Relaxed structures: V2Ni2PtPd

Biaxial strain was applied to V2Ni2PtPd in the (100) plane. Positive strain is tensile. Indices refer to the conventional cell of the ordered crystal (Pmm2). The atoms and the rest of the lattice relaxed, so that the only stress is the imposed one.

V2Ni2PtPd (Pmm2), relaxed in AM05 (Quantum ESPRESSO):
{"group": "Pmm2", "cell": {"a": 2.645, "b": 3.58, "c": 7.926}, "sites": [["Ni", "1a", 0, 0, 0.3415], ["Ni", "1d", 0.5, 0.5, 0.8391], ["Pd", "1a", 0, 0, 0.668], ["Pt", "1d", 0.5, 0.5, 0.1672], ["V", "1a", 0, 0, 0.9946], ["V", "1d", 0.5, 0.5, 0.4943]]}

V2Ni2PtPd (Pmm2), relaxed in OFR2 (VASP):
{"group": "Pmm2", "cell": {"a": 2.654, "b": 3.587, "c": 7.955}, "sites": [["Ni", "1a", 0, 0, 0.3421], ["Ni", "1d", 0.5, 0.5, 0.8385], ["Pd", "1a", 0, 0, 0.6683], ["Pt", "1d", 0.5, 0.5, 0.1673], ["V", "1a", 0, 0, 0.9942], ["V", "1d", 0.5, 0.5, 0.4944]]}

V2Ni2PtPd (Pmm2), relaxed in r2SCAN+SOC (our DFT code):
{"group": "Pmm2", "cell": {"a": 2.664, "b": 3.591, "c": 7.993}, "sites": [["Ni", "1a", 0, 0, 0.3419], ["Ni", "1d", 0.5, 0.5, 0.8392], ["Pd", "1a", 0, 0, 0.6682], ["Pt", "1d", 0.5, 0.5, 0.1673], ["V", "1a", 0, 0, 0.9943], ["V", "1d", 0.5, 0.5, 0.4937]]}

V2Ni2PtPd (Pmm2), relaxed in WC (SIESTA):
{"group": "Pmm2", "cell": {"a": 2.66, "b": 3.574, "c": 7.977}, "sites": [["Ni", "1a", 0, 0, 0.3428], ["Ni", "1d", 0.5, 0.5, 0.8393], ["Pd", "1a", 0, 0, 0.6681], ["Pt", "1d", 0.5, 0.5, 0.1672], ["V", "1a", 0, 0, 0.9934], ["V", "1d", 0.5, 0.5, 0.4941]]}

V2Ni2PtPd (Pmm2), -0.5% biaxial strain in the (100) plane, relaxed in r2SCAN (our DFT code):
{"group": "Pmm2", "cell": {"a": 2.678, "b": 3.569, "c": 7.96}, "sites": [["Ni", "1a", 0, 0, 0.3423], ["Ni", "1d", 0.5, 0.5, 0.839], ["Pd", "1a", 0, 0, 0.6684], ["Pt", "1d", 0.5, 0.5, 0.1674], ["V", "1a", 0, 0, 0.9939], ["V", "1d", 0.5, 0.5, 0.4939]]}

V2Ni2PtPd (Pmm2), -0.5% biaxial strain in the (100) plane, relaxed in PBEsol (our DFT code):
{"group": "Pmm2", "cell": {"a": 2.66, "b": 3.571, "c": 7.896}, "sites": [["Ni", "1a", 0, 0, 0.3417], ["Ni", "1d", 0.5, 0.5, 0.8384], ["Pd", "1a", 0, 0, 0.6682], ["Pt", "1d", 0.5, 0.5, 0.1672], ["V", "1a", 0, 0, 0.9944], ["V", "1d", 0.5, 0.5, 0.4949]]}

V2Ni2PtPd (Pmm2), -0.5% biaxial strain in the (100) plane, relaxed in OFR2 (VASP):
{"group": "Pmm2", "cell": {"a": 2.666, "b": 3.569, "c": 7.916}, "sites": [["Ni", "1a", 0, 0, 0.342], ["Ni", "1d", 0.5, 0.5, 0.8383], ["Pd", "1a", 0, 0, 0.6684], ["Pt", "1d", 0.5, 0.5, 0.1673], ["V", "1a", 0, 0, 0.9941], ["V", "1d", 0.5, 0.5, 0.4947]]}

V2Ni2PtPd (Pmm2), -0.5% biaxial strain in the (100) plane, relaxed in r2SCAN+SOC (our DFT code):
{"group": "Pmm2", "cell": {"a": 2.676, "b": 3.573, "c": 7.953}, "sites": [["Ni", "1a", 0, 0, 0.3419], ["Ni", "1d", 0.5, 0.5, 0.8391], ["Pd", "1a", 0, 0, 0.6683], ["Pt", "1d", 0.5, 0.5, 0.1674], ["V", "1a", 0, 0, 0.9943], ["V", "1d", 0.5, 0.5, 0.4939]]}

V2Ni2PtPd (Pmm2), -0.5% biaxial strain in the (100) plane, relaxed in WC (SIESTA):
{"group": "Pmm2", "cell": {"a": 2.672, "b": 3.556, "c": 7.937}, "sites": [["Ni", "1a", 0, 0, 0.3427], ["Ni", "1d", 0.5, 0.5, 0.8392], ["Pd", "1a", 0, 0, 0.6681], ["Pt", "1d", 0.5, 0.5, 0.1673], ["V", "1a", 0, 0, 0.9933], ["V", "1d", 0.5, 0.5, 0.4942]]}

V2Ni2PtPd (Pmm2), -1% biaxial strain in the (100) plane, relaxed in r2SCAN (our DFT code):
{"group": "Pmm2", "cell": {"a": 2.692, "b": 3.551, "c": 7.92}, "sites": [["Ni", "1a", 0, 0, 0.3422], ["Ni", "1d", 0.5, 0.5, 0.8388], ["Pd", "1a", 0, 0, 0.6684], ["Pt", "1d", 0.5, 0.5, 0.1674], ["V", "1a", 0, 0, 0.9938], ["V", "1d", 0.5, 0.5, 0.4941]]}

V2Ni2PtPd (Pmm2), -1% biaxial strain in the (100) plane, relaxed in PBEsol (our DFT code):
{"group": "Pmm2", "cell": {"a": 2.672, "b": 3.553, "c": 7.856}, "sites": [["Ni", "1a", 0, 0, 0.3416], ["Ni", "1d", 0.5, 0.5, 0.8382], ["Pd", "1a", 0, 0, 0.6682], ["Pt", "1d", 0.5, 0.5, 0.1673], ["V", "1a", 0, 0, 0.9944], ["V", "1d", 0.5, 0.5, 0.4951]]}

V2Ni2PtPd (Pmm2), -1% biaxial strain in the (100) plane, relaxed in OFR2 (VASP):
{"group": "Pmm2", "cell": {"a": 2.679, "b": 3.551, "c": 7.876}, "sites": [["Ni", "1a", 0, 0, 0.3419], ["Ni", "1d", 0.5, 0.5, 0.8382], ["Pd", "1a", 0, 0, 0.6684], ["Pt", "1d", 0.5, 0.5, 0.1674], ["V", "1a", 0, 0, 0.9941], ["V", "1d", 0.5, 0.5, 0.4949]]}

V2Ni2PtPd (Pmm2), -1% biaxial strain in the (100) plane, relaxed in r2SCAN+SOC (our DFT code):
{"group": "Pmm2", "cell": {"a": 2.69, "b": 3.555, "c": 7.913}, "sites": [["Ni", "1a", 0, 0, 0.3418], ["Ni", "1d", 0.5, 0.5, 0.8389], ["Pd", "1a", 0, 0, 0.6683], ["Pt", "1d", 0.5, 0.5, 0.1674], ["V", "1a", 0, 0, 0.9942], ["V", "1d", 0.5, 0.5, 0.4941]]}

V2Ni2PtPd (Pmm2), -1% biaxial strain in the (100) plane, relaxed in WC (SIESTA):
{"group": "Pmm2", "cell": {"a": 2.684, "b": 3.538, "c": 7.897}, "sites": [["Ni", "1a", 0, 0, 0.3426], ["Ni", "1d", 0.5, 0.5, 0.839], ["Pd", "1a", 0, 0, 0.6681], ["Pt", "1d", 0.5, 0.5, 0.1674], ["V", "1a", 0, 0, 0.9933], ["V", "1d", 0.5, 0.5, 0.4944]]}

V2Ni2PtPd (Pmm2), -1.5% biaxial strain in the (100) plane, relaxed in r2SCAN (our DFT code):
{"group": "Pmm2", "cell": {"a": 2.707, "b": 3.533, "c": 7.88}, "sites": [["Ni", "1a", 0, 0, 0.3421], ["Ni", "1d", 0.5, 0.5, 0.8387], ["Pd", "1a", 0, 0, 0.6685], ["Pt", "1d", 0.5, 0.5, 0.1675], ["V", "1a", 0, 0, 0.9938], ["V", "1d", 0.5, 0.5, 0.4943]]}

V2Ni2PtPd (Pmm2), -1.5% biaxial strain in the (100) plane, relaxed in PBEsol (our DFT code):
{"group": "Pmm2", "cell": {"a": 2.686, "b": 3.535, "c": 7.817}, "sites": [["Ni", "1a", 0, 0, 0.3416], ["Ni", "1d", 0.5, 0.5, 0.8381], ["Pd", "1a", 0, 0, 0.6683], ["Pt", "1d", 0.5, 0.5, 0.1673], ["V", "1a", 0, 0, 0.9943], ["V", "1d", 0.5, 0.5, 0.4953]]}

V2Ni2PtPd (Pmm2), -1.5% biaxial strain in the (100) plane, relaxed in AM05 (Quantum ESPRESSO):
{"group": "Pmm2", "cell": {"a": 2.682, "b": 3.526, "c": 7.807}, "sites": [["Ni", "1a", 0, 0, 0.3413], ["Ni", "1d", 0.5, 0.5, 0.8385], ["Pd", "1a", 0, 0, 0.6682], ["Pt", "1d", 0.5, 0.5, 0.1674], ["V", "1a", 0, 0, 0.9944], ["V", "1d", 0.5, 0.5, 0.495]]}

V2Ni2PtPd (Pmm2), -1.5% biaxial strain in the (100) plane, relaxed in OFR2 (VASP):
{"group": "Pmm2", "cell": {"a": 2.694, "b": 3.533, "c": 7.836}, "sites": [["Ni", "1a", 0, 0, 0.3418], ["Ni", "1d", 0.5, 0.5, 0.838], ["Pd", "1a", 0, 0, 0.6685], ["Pt", "1d", 0.5, 0.5, 0.1674], ["V", "1a", 0, 0, 0.994], ["V", "1d", 0.5, 0.5, 0.495]]}

V2Ni2PtPd (Pmm2), -1.5% biaxial strain in the (100) plane, relaxed in r2SCAN+SOC (our DFT code):
{"group": "Pmm2", "cell": {"a": 2.705, "b": 3.537, "c": 7.873}, "sites": [["Ni", "1a", 0, 0, 0.3417], ["Ni", "1d", 0.5, 0.5, 0.8387], ["Pd", "1a", 0, 0, 0.6684], ["Pt", "1d", 0.5, 0.5, 0.1675], ["V", "1a", 0, 0, 0.9942], ["V", "1d", 0.5, 0.5, 0.4943]]}

V2Ni2PtPd (Pmm2), -1.5% biaxial strain in the (100) plane, relaxed in HSE06 (our DFT code):
{"group": "Pmm2", "cell": {"a": 2.721, "b": 3.489, "c": 7.895}, "sites": [["Ni", "1a", 0, 0, 0.343], ["Ni", "1d", 0.5, 0.5, 0.8404], ["Pd", "1a", 0, 0, 0.6681], ["Pt", "1d", 0.5, 0.5, 0.1674], ["V", "1a", 0, 0, 0.993], ["V", "1d", 0.5, 0.5, 0.4928]]}

V2Ni2PtPd (Pmm2), -1.5% biaxial strain in the (100) plane, relaxed in WC (SIESTA):
{"group": "Pmm2", "cell": {"a": 2.699, "b": 3.52, "c": 7.857}, "sites": [["Ni", "1a", 0, 0, 0.3426], ["Ni", "1d", 0.5, 0.5, 0.8388], ["Pd", "1a", 0, 0, 0.6681], ["Pt", "1d", 0.5, 0.5, 0.1674], ["V", "1a", 0, 0, 0.9933], ["V", "1d", 0.5, 0.5, 0.4946]]}

V2Ni2PtPd (Pmm2), -1.5% biaxial strain in the (100) plane, other dimensions held, relaxed in r2SCAN (our DFT code):
{"group": "Pmm2", "cell": {"a": 2.666, "b": 3.533, "c": 7.88}, "sites": [["Ni", "1a", 0, 0, 0.3422], ["Ni", "1d", 0.5, 0.5, 0.8386], ["Pd", "1a", 0, 0, 0.6685], ["Pt", "1d", 0.5, 0.5, 0.1675], ["V", "1a", 0, 0, 0.9936], ["V", "1d", 0.5, 0.5, 0.4944]]}

V2Ni2PtPd (Pmm2), -1.5% biaxial strain in the (100) plane, other dimensions held, relaxed in PBEsol (our DFT code):
{"group": "Pmm2", "cell": {"a": 2.648, "b": 3.535, "c": 7.817}, "sites": [["Ni", "1a", 0, 0, 0.3417], ["Ni", "1d", 0.5, 0.5, 0.838], ["Pd", "1a", 0, 0, 0.6683], ["Pt", "1d", 0.5, 0.5, 0.1673], ["V", "1a", 0, 0, 0.9941], ["V", "1d", 0.5, 0.5, 0.4953]]}

V2Ni2PtPd (Pmm2), -1.5% biaxial strain in the (100) plane, other dimensions held, relaxed in OFR2 (VASP):
{"group": "Pmm2", "cell": {"a": 2.654, "b": 3.533, "c": 7.836}, "sites": [["Ni", "1a", 0, 0, 0.3419], ["Ni", "1d", 0.5, 0.5, 0.8379], ["Pd", "1a", 0, 0, 0.6685], ["Pt", "1d", 0.5, 0.5, 0.1675], ["V", "1a", 0, 0, 0.9938], ["V", "1d", 0.5, 0.5, 0.4951]]}

V2Ni2PtPd (Pmm2), -1.5% biaxial strain in the (100) plane, other dimensions held, relaxed in r2SCAN+SOC (our DFT code):
{"group": "Pmm2", "cell": {"a": 2.664, "b": 3.537, "c": 7.873}, "sites": [["Ni", "1a", 0, 0, 0.3419], ["Ni", "1d", 0.5, 0.5, 0.8386], ["Pd", "1a", 0, 0, 0.6684], ["Pt", "1d", 0.5, 0.5, 0.1675], ["V", "1a", 0, 0, 0.9939], ["V", "1d", 0.5, 0.5, 0.4944]]}

V2Ni2PtPd (Pmm2), -1.5% biaxial strain in the (100) plane, other dimensions held, relaxed in WC (SIESTA):
{"group": "Pmm2", "cell": {"a": 2.66, "b": 3.52, "c": 7.857}, "sites": [["Ni", "1a", 0, 0, 0.343], ["Ni", "1d", 0.5, 0.5, 0.8386], ["Pd", "1a", 0, 0, 0.6683], ["Pt", "1d", 0.5, 0.5, 0.1673], ["V", "1a", 0, 0, 0.993], ["V", "1d", 0.5, 0.5, 0.4946]]}
